Relaxed structures: Al3Ni2

Films of Al3Ni2 with (11-20) faces were cut to different thicknesses. Each has the bulk's composition, and bare surfaces. The in-plane lattice was held at the bulk's, and all atoms relaxed.

The (11-20) surface of Al3Ni2 (P-3m1), 4.0 Å film, relaxed in r2SCAN:
10
Lattice="4.8738 0 0 0 6.9307 0 0 0 14.9989" pbc="T T F"
Al 0 3.465 6.418
Al 1.717 1.111 6.557
Ni 4.171 1.116 6.593
Ni 0.703 5.815 6.593
Al 3.157 5.819 6.557
Ni 0.703 2.35 8.406
Al 3.157 2.354 8.441
Al 1.717 4.577 8.441
Ni 4.171 4.581 8.406
Al 0 0 8.581

The (11-20) surface of Al3Ni2 (P-3m1), 4.0 Å film, relaxed in PBEsol:
10
Lattice="4.8721 0 0 0 6.9241 0 0 0 14.9989" pbc="T T F"
Al 0 3.462 6.4
Al 1.72 1.115 6.546
Al 3.152 5.809 6.546
Ni 4.172 1.113 6.601
Ni 0.7 5.811 6.601
Ni 0.7 2.349 8.398
Ni 4.172 4.575 8.398
Al 3.152 2.347 8.453
Al 1.72 4.577 8.453
Al 0 0 8.599

The (11-20) surface of Al3Ni2 (P-3m1), 4.0 Å film, relaxed in r2SCAN+rVV10:
10
Lattice="4.8656 0 0 0 6.9173 0 0 0 14.9989" pbc="T T F"
Al 0 3.459 6.409
Al 1.716 1.112 6.55
Ni 4.165 1.112 6.598
Ni 0.7 5.805 6.598
Al 3.15 5.805 6.55
Ni 0.7 2.346 8.401
Al 3.15 2.346 8.448
Al 1.716 4.571 8.448
Ni 4.165 4.571 8.401
Al 0 0 8.59

The (11-20) surface of Al3Ni2 (P-3m1), 6.0 Å film, relaxed in r2SCAN:
15
Lattice="4.8738 0 0 0 6.9307 0 0 0 16.9978" pbc="T T F"
Al 1.729 1.12 6.511
Al 0 3.465 6.465
Al 3.145 5.81 6.511
Ni 4.182 1.141 6.577
Ni 0.692 5.79 6.577
Al 0 0 8.499
Ni 0.731 2.343 8.499
Al 3.164 2.311 8.499
Al 1.71 4.62 8.499
Ni 4.143 4.588 8.499
Ni 4.182 1.141 10.421
Ni 0.692 5.79 10.421
Al 1.729 1.12 10.487
Al 0 3.465 10.533
Al 3.145 5.81 10.487

The (11-20) surface of Al3Ni2 (P-3m1), 6.0 Å film, relaxed in PBEsol:
15
Lattice="4.8721 0 0 0 6.9241 0 0 0 16.9978" pbc="T T F"
Al 1.729 1.124 6.506
Al 0 3.462 6.455
Al 3.143 5.8 6.506
Ni 4.18 1.138 6.577
Ni 0.692 5.786 6.577
Al 0 0 8.499
Ni 0.726 2.342 8.499
Al 3.16 2.308 8.499
Al 1.713 4.616 8.499
Ni 4.146 4.582 8.499
Ni 4.18 1.138 10.421
Ni 0.692 5.786 10.421
Al 1.729 1.124 10.492
Al 0 3.462 10.542
Al 3.143 5.8 10.492

The (11-20) surface of Al3Ni2 (P-3m1), 6.0 Å film, relaxed in r2SCAN+rVV10:
15
Lattice="4.8656 0 0 0 6.9173 0 0 0 16.9978" pbc="T T F"
Al 1.727 1.121 6.508
Al 0 3.459 6.462
Al 3.139 5.796 6.508
Ni 4.175 1.137 6.579
Ni 0.69 5.78 6.579
Al 0 0 8.499
Ni 0.728 2.339 8.499
Al 3.158 2.305 8.499
Al 1.708 4.612 8.499
Ni 4.137 4.578 8.499
Ni 4.175 1.137 10.419
Ni 0.69 5.78 10.419
Al 1.727 1.121 10.49
Al 0 3.459 10.536
Al 3.139 5.796 10.49

The (11-20) surface of Al3Ni2 (P-3m1), 8.0 Å film, relaxed in r2SCAN:
20
Lattice="4.8738 0 0 0 6.9307 0 0 0 18.9967" pbc="T T F"
Al 1.726 1.117 6.499
Al 0 3.465 6.454
Al 3.148 5.814 6.499
Ni 4.187 1.138 6.576
Ni 0.687 5.793 6.576
Al 0 0 8.523
Ni 0.726 2.325 8.506
Al 3.16 2.305 8.472
Al 1.714 4.626 8.472
Ni 4.148 4.606 8.506
Ni 4.148 1.141 10.49
Al 1.714 1.161 10.524
Al 0 3.465 10.474
Ni 0.726 5.79 10.49
Al 3.16 5.77 10.524
Ni 0.687 2.327 12.421
Ni 4.187 4.603 12.421
Al 0 0 12.543
Al 3.148 2.349 12.497
Al 1.726 4.582 12.497

The (11-20) surface of Al3Ni2 (P-3m1), 8.0 Å film, relaxed in PBEsol:
20
Lattice="4.8721 0 0 0 6.9241 0 0 0 18.9967" pbc="T T F"
Al 0 3.462 6.444
Al 1.727 1.12 6.494
Al 3.145 5.804 6.494
Ni 4.185 1.135 6.578
Ni 0.687 5.789 6.578
Al 0 0 8.525
Ni 0.722 2.324 8.503
Al 3.156 2.301 8.475
Al 1.716 4.623 8.475
Ni 4.15 4.6 8.503
Ni 4.15 1.138 10.493
Al 1.716 1.161 10.522
Al 0 3.462 10.472
Ni 0.722 5.786 10.493
Al 3.156 5.764 10.522
Ni 0.687 2.327 12.419
Ni 4.185 4.597 12.419
Al 3.145 2.342 12.502
Al 1.727 4.582 12.502
Al 0 0 12.553

The (11-20) surface of Al3Ni2 (P-3m1), 8.0 Å film, relaxed in r2SCAN+rVV10:
20
Lattice="4.8656 0 0 0 6.9173 0 0 0 18.9967" pbc="T T F"
Al 1.725 1.118 6.498
Al 0 3.459 6.453
Al 3.141 5.8 6.498
Ni 4.181 1.135 6.579
Ni 0.685 5.783 6.579
Al 0 0 8.525
Ni 0.724 2.321 8.507
Al 3.154 2.3 8.475
Al 1.712 4.618 8.475
Ni 4.142 4.597 8.507
Ni 4.142 1.138 10.49
Al 1.712 1.159 10.522
Al 0 3.459 10.472
Ni 0.724 5.779 10.49
Al 3.154 5.758 10.522
Ni 0.685 2.324 12.417
Ni 4.181 4.593 12.417
Al 0 0 12.544
Al 3.141 2.341 12.498
Al 1.725 4.576 12.498
